Relaxed structures: Rh5AgIn4

Films of Rh5AgIn4 with (101) faces were cut to different thicknesses. Each has the bulk's composition, and bare surfaces. Indices refer to the conventional cell of the ordered crystal (P4/mmm). On the cubic axes of the simpler crystal in which Ag and In aren't told apart, (101) is of the type {510}. The in-plane lattice was held at the bulk's, and all atoms relaxed.

Rh5AgIn4 (P4/mmm), relaxed in r2SCAN+D3(BJ)-ATM:
{"group": "P4/mmm", "cell": {"a": 3.19, "c": 15.849}, "sites": [["Ag", "1d", 0.5, 0.5, 0.5], ["In", "2h", 0.5, 0.5, 0.1015], ["In", "2h", 0.5, 0.5, 0.3054], ["Rh", "1a", 0, 0, 0], ["Rh", "2g", 0, 0, 0.1997], ["Rh", "2g", 0, 0, 0.3973]]}

The (101) surface of Rh5AgIn4 (P4/mmm), 6.2 Å film, relaxed in r2SCAN:
20
Lattice="16.216 0 0 0 3.1995 0 0 0 18.6138" pbc="T T F"
In 1.107 1.6 6.573
Rh 9.347 0 6.711
Rh 12.373 0 7.23
In 4.519 1.6 7.328
Ag 7.286 1.6 7.515
Rh 15.673 0 7.869
Rh 2.524 0 8.269
In 10.578 1.6 8.341
In 13.703 1.6 8.834
Rh 5.692 0 9.179
Rh 8.614 0 9.435
In 0.603 1.6 9.78
Rh 11.782 0 10.345
In 3.728 1.6 10.273
Rh 14.849 0 10.745
Ag 7.02 1.6 11.099
In 9.787 1.6 11.286
Rh 1.933 0 11.384
Rh 4.959 0 11.902
In 13.2 1.6 12.041

The (101) surface of Rh5AgIn4 (P4/mmm), 6.2 Å film, relaxed in PBEsol:
20
Lattice="16.0804 0 0 0 3.1862 0 0 0 18.6138" pbc="T T F"
In 1.044 1.593 6.524
Rh 9.308 0 6.777
Rh 12.296 0 7.278
In 4.509 1.593 7.286
Ag 7.253 1.593 7.531
Rh 15.485 0 7.838
Rh 2.497 0 8.179
In 10.52 1.593 8.422
In 13.579 1.593 8.916
Rh 5.664 0 9.159
Rh 8.523 0 9.455
In 0.607 1.593 9.698
In 3.666 1.593 10.192
Rh 11.689 0 10.435
Rh 14.782 0 10.776
Ag 6.933 1.593 11.083
Rh 1.89 0 11.336
In 9.677 1.593 11.328
Rh 4.878 0 11.837
In 13.143 1.593 12.09

The (101) surface of Rh5AgIn4 (P4/mmm), 6.2 Å film, relaxed in r2SCAN+D3(BJ)-ATM:
20
Lattice="16.167 0 0 0 3.1904 0 0 0 18.6138" pbc="T T F"
In 1.083 1.595 6.551
Rh 9.337 0 6.726
Rh 12.359 0 7.248
In 4.512 1.595 7.314
Ag 7.272 1.595 7.519
Rh 15.598 0 7.85
Rh 2.511 0 8.241
In 10.561 1.595 8.362
In 13.66 1.595 8.873
Rh 5.673 0 9.172
Rh 8.59 0 9.442
In 0.603 1.595 9.741
In 3.702 1.595 10.251
Rh 11.752 0 10.373
Rh 14.832 0 10.764
Ag 6.991 1.595 11.094
In 9.751 1.595 11.3
Rh 1.904 0 11.366
Rh 4.926 0 11.888
In 13.18 1.595 12.062

The (101) surface of Rh5AgIn4 (P4/mmm), 9.4 Å film, relaxed in r2SCAN+D3(BJ)-ATM:
30
Lattice="16.167 0 0 0 3.1904 0 0 0 21.7368" pbc="T T F"
In 1.094 1.595 6.576
Rh 9.377 0 6.69
In 4.434 1.595 7.23
Rh 12.369 0 7.285
Ag 7.302 1.595 7.517
Rh 15.571 0 7.854
Rh 2.509 0 8.355
In 10.527 1.595 8.369
In 13.67 1.595 8.925
Rh 5.574 0 9.003
Rh 8.607 0 9.456
In 0.635 1.595 9.667
Rh 11.77 0 10.277
In 3.852 1.595 10.363
Rh 14.898 0 10.868
Ag 6.814 1.595 10.868
In 9.777 1.595 11.374
Rh 1.858 0 11.46
In 12.994 1.595 12.07
Rh 5.021 0 12.28
Rh 8.055 0 12.733
In 16.125 1.595 12.812
Rh 11.119 0 13.382
In 3.101 1.595 13.368
Rh 14.224 0 13.883
Ag 6.326 1.595 14.22
Rh 1.259 0 14.452
In 9.194 1.595 14.507
Rh 4.252 0 15.047
In 12.534 1.595 15.161

The (101) surface of Rh5AgIn4 (P4/mmm), 12.5 Å film, relaxed in r2SCAN:
40
Lattice="16.216 0 0 0 3.1995 0 0 0 24.8598" pbc="T T F"
In 1.055 1.6 6.553
Rh 9.41 0 6.695
In 4.457 1.6 7.183
Rh 12.394 0 7.293
Ag 7.326 1.6 7.511
Rh 15.62 0 7.877
Rh 2.501 0 8.302
In 10.558 1.6 8.377
In 13.71 1.6 8.924
Rh 5.575 0 8.98
Rh 8.645 0 9.46
In 0.655 1.6 9.679
Rh 11.823 0 10.275
In 3.798 1.6 10.278
Rh 14.943 0 10.885
Ag 6.833 1.6 10.868
In 9.805 1.6 11.386
Rh 1.875 0 11.533
Rh 4.919 0 12.119
In 13.046 1.6 12.101
Rh 8.113 0 12.741
In 16.203 1.6 12.759
Rh 11.158 0 13.327
In 3.227 1.6 13.474
Rh 14.306 0 13.975
Ag 6.2 1.6 13.991
Rh 1.21 0 14.585
In 9.235 1.6 14.582
In 12.378 1.6 15.18
Rh 4.387 0 15.4
Rh 7.458 0 15.88
In 15.539 1.6 15.936
In 2.475 1.6 16.483
Rh 10.531 0 16.558
Rh 13.628 0 16.983
Ag 5.707 1.6 17.349
Rh 0.639 0 17.567
In 8.576 1.6 17.677
Rh 3.623 0 18.165
In 11.978 1.6 18.307

The (101) surface of Rh5AgIn4 (P4/mmm), 12.5 Å film, relaxed in PBEsol:
40
Lattice="16.0804 0 0 0 3.1862 0 0 0 24.8598" pbc="T T F"
In 1.06 1.593 6.579
Rh 9.319 0 6.724
In 4.44 1.593 7.2
Rh 12.296 0 7.313
Ag 7.262 1.593 7.499
Rh 15.494 0 7.9
Rh 2.5 0 8.326
In 10.472 1.593 8.401
In 13.595 1.593 8.946
Rh 5.568 0 8.999
Rh 8.534 0 9.441
In 0.662 1.593 9.694
Rh 11.714 0 10.293
In 3.783 1.593 10.282
Rh 14.82 0 10.892
Ag 6.785 1.593 10.875
In 9.702 1.593 11.378
Rh 1.88 0 11.544
Rh 4.907 0 12.116
In 12.931 1.593 12.107
Rh 8.017 0 12.744
In 16.073 1.593 12.753
Rh 11.043 0 13.316
In 3.222 1.593 13.482
Rh 14.185 0 13.967
Ag 6.139 1.593 13.985
Rh 1.209 0 14.567
In 9.14 1.593 14.578
In 12.262 1.593 15.165
Rh 4.389 0 15.419
Rh 7.356 0 15.861
In 15.41 1.593 15.913
Rh 10.424 0 16.534
In 2.451 1.593 16.459
Rh 13.51 0 16.96
Ag 5.662 1.593 17.361
Rh 0.628 0 17.547
In 8.483 1.593 17.66
Rh 3.605 0 18.136
In 11.864 1.593 18.281

The (101) surface of Rh5AgIn4 (P4/mmm), 12.5 Å film, relaxed in r2SCAN+D3(BJ)-ATM:
40
Lattice="16.167 0 0 0 3.1904 0 0 0 24.8598" pbc="T T F"
In 1.051 1.595 6.561
Rh 9.386 0 6.701
In 4.45 1.595 7.19
Rh 12.363 0 7.299
Ag 7.308 1.595 7.525
Rh 15.567 0 7.884
Rh 2.496 0 8.311
In 10.527 1.595 8.386
In 13.666 1.595 8.938
Rh 5.563 0 8.991
Rh 8.62 0 9.47
In 0.652 1.595 9.683
Rh 11.785 0 10.281
In 3.786 1.595 10.281
Rh 14.897 0 10.889
Ag 6.814 1.595 10.874
In 9.777 1.595 11.391
Rh 1.871 0 11.534
Rh 4.908 0 12.118
In 13.006 1.595 12.104
Rh 8.086 0 12.741
In 16.155 1.595 12.756
Rh 11.123 0 13.326
In 3.217 1.595 13.468
Rh 14.263 0 13.971
Ag 6.18 1.595 13.986
Rh 1.208 0 14.579
In 9.207 1.595 14.579
In 12.341 1.595 15.177
Rh 4.374 0 15.39
Rh 7.431 0 15.869
In 15.494 1.595 15.921
Rh 10.498 0 16.549
In 2.466 1.595 16.473
Rh 13.594 0 16.976
Ag 5.685 1.595 17.335
Rh 0.63 0 17.561
In 8.544 1.595 17.67
Rh 3.608 0 18.159
In 11.942 1.595 18.299
